Relaxed structures: Cs2KCrBr6

Films of Cs2KCrBr6 with (110) faces were cut to different thicknesses. Each has the bulk's composition, and bare surfaces. Indices refer to the conventional cell of the ordered crystal (Fm-3m). The in-plane lattice was held at the bulk's, and all atoms relaxed.

Cs2KCrBr6 (Fm-3m), spin-polarized, relaxed in r2SCAN:
{"group": "Fm-3m", "cell": {"a": 11.26}, "sites": [["Br", "24e", 0, 0, 0.2763], ["Cr", "4b", 0, 0, 0.5], ["Cs", "8c", 0.25, 0.25, 0.25], ["K", "4a", 0, 0, 0]]}

The (110) surface of Cs2KCrBr6 (Fm-3m), 7.9 Å film, spin-polarized, relaxed in HSE06:
20
Lattice="8.0251 0 0 0 11.3492 0 0 0 20.4371" pbc="T T F"
Br 2.205 0 6.731
Br 5.82 0 6.731
K 4.013 5.675 7.891
Cr 4.013 0 8.406
Br 4.013 2.544 8.402
Br 4.013 8.805 8.402
Cs 0 2.377 8.499
Cs 0 8.972 8.499
Br 1.75 5.675 10.098
Br 6.275 5.675 10.098
Br 2.263 0 10.339
Br 5.762 0 10.339
Cs 4.013 3.297 11.938
Cs 4.013 8.052 11.938
Br 0 3.131 12.035
Cr 0 5.675 12.031
Br 0 8.218 12.035
K 0 0 12.546
Br 1.808 5.675 13.706
Br 6.217 5.675 13.706

The (110) surface of Cs2KCrBr6 (Fm-3m), 7.9 Å film, spin-polarized, relaxed in PBEsol:
20
Lattice="7.8528 0 0 0 11.1056 0 0 0 20.4371" pbc="T T F"
Br 2.136 0 6.797
Br 5.717 0 6.797
K 3.926 5.553 7.862
Br 3.926 2.505 8.439
Br 3.926 8.6 8.439
Cr 3.926 0 8.455
Cs 0 2.33 8.556
Cs 0 8.776 8.556
Br 1.727 5.553 10.075
Br 6.126 5.553 10.075
Br 2.2 0 10.362
Br 5.653 0 10.362
Cs 3.926 3.223 11.881
Cs 3.926 7.883 11.881
Br 0 3.048 11.998
Cr 0 5.553 11.982
Br 0 8.058 11.998
K 0 0 12.575
Br 1.79 5.553 13.64
Br 6.063 5.553 13.64

The (110) surface of Cs2KCrBr6 (Fm-3m), 7.9 Å film, spin-polarized, relaxed in r2SCAN:
20
Lattice="7.9629 0 0 0 11.2613 0 0 0 20.4371" pbc="T T F"
Br 2.168 0 6.73
Br 5.795 0 6.73
K 3.981 5.631 7.854
Cr 3.981 0 8.405
Br 3.981 2.542 8.402
Br 3.981 8.719 8.402
Cs 0 2.388 8.513
Cs 0 8.874 8.513
Br 1.755 5.631 10.09
Br 6.208 5.631 10.09
Br 2.226 0 10.347
Br 5.737 0 10.347
Cs 3.981 3.243 11.924
Cs 3.981 8.018 11.924
Br 0 3.089 12.035
Cr 0 5.631 12.032
Br 0 8.173 12.035
K 0 0 12.583
Br 1.813 5.631 13.707
Br 6.15 5.631 13.707

The (110) surface of Cs2KCrBr6 (Fm-3m), 11.8 Å film, spin-polarized, relaxed in HSE06:
30
Lattice="8.0251 0 0 0 11.3492 0 0 0 24.3635" pbc="T T F"
Br 2.202 0 6.487
Br 5.823 0 6.487
K 4.013 5.675 8.146
Cr 4.013 0 8.159
Br 4.013 2.552 8.238
Br 4.013 8.797 8.238
Cs 0 2.356 8.336
Cs 0 8.993 8.336
Br 2.257 0 10.047
Br 5.768 0 10.047
Br 1.772 5.675 10.376
Br 6.253 5.675 10.376
K 0 0 12.182
Cs 4.013 2.81 12.182
Br 0 3.162 12.182
Cr 0 5.675 12.182
Br 0 8.188 12.182
Cs 4.013 8.539 12.182
Br 1.772 5.675 13.987
Br 6.253 5.675 13.987
Br 2.257 0 14.316
Br 5.768 0 14.316
Cs 0 2.356 16.027
Cs 0 8.993 16.027
Br 4.013 2.552 16.126
Br 4.013 8.797 16.126
Cr 4.013 0 16.204
K 4.013 5.675 16.218
Br 2.202 0 17.876
Br 5.823 0 17.876

The (110) surface of Cs2KCrBr6 (Fm-3m), 11.8 Å film, spin-polarized, relaxed in PBEsol:
30
Lattice="7.8528 0 0 0 11.1056 0 0 0 24.3635" pbc="T T F"
Br 2.128 0 6.608
Br 5.725 0 6.608
K 3.926 5.553 8.15
Cr 3.926 0 8.254
Br 3.926 2.51 8.343
Br 3.926 8.595 8.343
Cs 0 2.318 8.466
Cs 0 8.788 8.466
Br 2.208 0 10.121
Br 5.645 0 10.121
Br 1.754 5.553 10.399
Br 6.099 5.553 10.399
K 0 0 12.182
Cs 3.926 2.768 12.182
Br 0 3.075 12.182
Cr 0 5.553 12.182
Br 0 8.03 12.182
Cs 3.926 8.338 12.182
Br 1.754 5.553 13.964
Br 6.099 5.553 13.964
Br 2.208 0 14.243
Br 5.645 0 14.243
Cs 0 2.318 15.898
Cs 0 8.788 15.898
Br 3.926 2.51 16.021
Br 3.926 8.595 16.021
Cr 3.926 0 16.109
K 3.926 5.553 16.213
Br 2.128 0 17.756
Br 5.725 0 17.756

The (110) surface of Cs2KCrBr6 (Fm-3m), 11.8 Å film, spin-polarized, relaxed in r2SCAN:
30
Lattice="7.9629 0 0 0 11.2613 0 0 0 24.3635" pbc="T T F"
Br 2.164 0 6.521
Br 5.799 0 6.521
K 3.981 5.631 8.101
Cr 3.981 0 8.189
Br 3.981 2.551 8.281
Br 3.981 8.711 8.281
Cs 0 2.378 8.399
Cs 0 8.883 8.399
Br 2.232 0 10.085
Br 5.731 0 10.085
Br 1.78 5.631 10.372
Br 6.183 5.631 10.372
K 0 0 12.182
Cs 3.981 2.798 12.182
Br 0 3.118 12.182
Cr 0 5.631 12.182
Br 0 8.143 12.182
Cs 3.981 8.463 12.182
Br 1.78 5.631 13.991
Br 6.183 5.631 13.991
Br 2.232 0 14.279
Br 5.731 0 14.279
Cs 0 2.378 15.964
Cs 0 8.883 15.964
Br 3.981 2.551 16.083
Br 3.981 8.711 16.083
Cr 3.981 0 16.174
K 3.981 5.631 16.262
Br 2.164 0 17.843
Br 5.799 0 17.843

The (110) surface of Cs2KCrBr6 (Fm-3m), 15.7 Å film, spin-polarized, relaxed in HSE06:
40
Lattice="8.0251 0 0 0 11.3492 0 0 0 28.2899" pbc="T T F"
Br 2.208 0 6.539
Br 5.817 0 6.539
K 4.013 5.675 7.926
Cr 4.013 0 8.218
Cs 0 2.364 8.35
Br 4.013 2.548 8.278
Br 4.013 8.801 8.278
Cs 0 8.985 8.35
Br 2.249 0 10.115
Br 5.776 0 10.115
Br 1.761 5.675 10.13
Br 6.264 5.675 10.13
Cr 0 5.675 11.946
Cs 4.013 2.848 12.049
Br 0 3.158 11.991
Br 0 8.191 11.991
Cs 4.013 8.501 12.049
K 0 0 12.346
Br 1.789 5.675 13.714
Br 6.236 5.675 13.714
Br 2.224 0 14.576
Br 5.801 0 14.576
K 4.013 5.675 15.944
Cs 0 2.826 16.241
Cs 0 8.523 16.241
Cr 4.013 0 16.344
Br 4.013 2.517 16.299
Br 4.013 8.832 16.299
Br 2.252 0 18.159
Br 5.773 0 18.159
Br 1.763 5.675 18.175
Br 6.262 5.675 18.175
Cs 4.013 3.31 19.94
Cs 4.013 8.039 19.94
Br 0 3.127 20.012
Br 0 8.223 20.012
Cr 0 5.675 20.072
K 0 0 20.364
Br 1.805 5.675 21.75
Br 6.22 5.675 21.75

The (110) surface of Cs2KCrBr6 (Fm-3m), 15.7 Å film, spin-polarized, relaxed in PBEsol:
40
Lattice="7.8528 0 0 0 11.1056 0 0 0 28.2899" pbc="T T F"
Br 2.139 0 6.687
Br 5.714 0 6.687
K 3.926 5.553 7.937
Cr 3.926 0 8.348
Br 3.926 2.509 8.412
Br 3.926 8.596 8.412
Cs 0 2.322 8.487
Cs 0 8.784 8.487
Br 2.192 0 10.22
Br 5.661 0 10.22
Br 1.745 5.553 10.162
Br 6.108 5.553 10.162
Br 0 3.07 12.013
Cr 0 5.553 11.953
Br 0 8.035 12.013
Cs 3.926 2.809 12.074
Cs 3.926 8.297 12.074
K 0 0 12.407
Br 1.763 5.553 13.7
Br 6.09 5.553 13.7
Br 2.163 0 14.59
Br 5.69 0 14.59
K 3.926 5.553 15.883
Cs 0 2.744 16.216
Cs 0 8.362 16.216
Cr 3.926 0 16.337
Br 3.926 2.482 16.277
Br 3.926 8.623 16.277
Br 2.182 0 18.128
Br 5.671 0 18.128
Br 1.735 5.553 18.07
Br 6.118 5.553 18.07
Cs 3.926 3.231 19.803
Cs 3.926 7.874 19.803
Br 0 3.044 19.878
Cr 0 5.553 19.942
Br 0 8.062 19.878
K 0 0 20.353
Br 1.788 5.553 21.603
Br 6.065 5.553 21.603

The (110) surface of Cs2KCrBr6 (Fm-3m), 15.7 Å film, spin-polarized, relaxed in r2SCAN:
40
Lattice="7.9629 0 0 0 11.2613 0 0 0 28.2899" pbc="T T F"
Br 2.171 0 6.575
Br 5.792 0 6.575
K 3.981 5.631 7.911
Cr 3.981 0 8.253
Br 3.981 2.547 8.328
Br 3.981 8.714 8.328
Cs 0 2.379 8.407
Cs 0 8.882 8.407
Br 2.22 0 10.157
Br 5.743 0 10.157
Br 1.772 5.631 10.16
Br 6.191 5.631 10.16
Br 0 3.113 12.031
Cr 0 5.631 11.974
Br 0 8.149 12.031
Cs 3.981 2.82 12.098
Cs 3.981 8.442 12.098
K 0 0 12.347
Br 1.786 5.631 13.749
Br 6.177 5.631 13.749
Br 2.196 0 14.541
Br 5.767 0 14.541
K 3.981 5.631 15.943
Cs 0 2.811 16.191
Cs 0 8.45 16.191
Cr 3.981 0 16.316
Br 3.981 2.518 16.258
Br 3.981 8.743 16.258
Br 2.21 0 18.13
Br 5.753 0 18.13
Br 1.762 5.631 18.133
Br 6.201 5.631 18.133
Cs 3.981 3.252 19.883
Cs 3.981 8.01 19.883
Br 0 3.083 19.962
Cr 0 5.631 20.036
Br 0 8.178 19.962
K 0 0 20.379
Br 1.811 5.631 21.715
Br 6.152 5.631 21.715
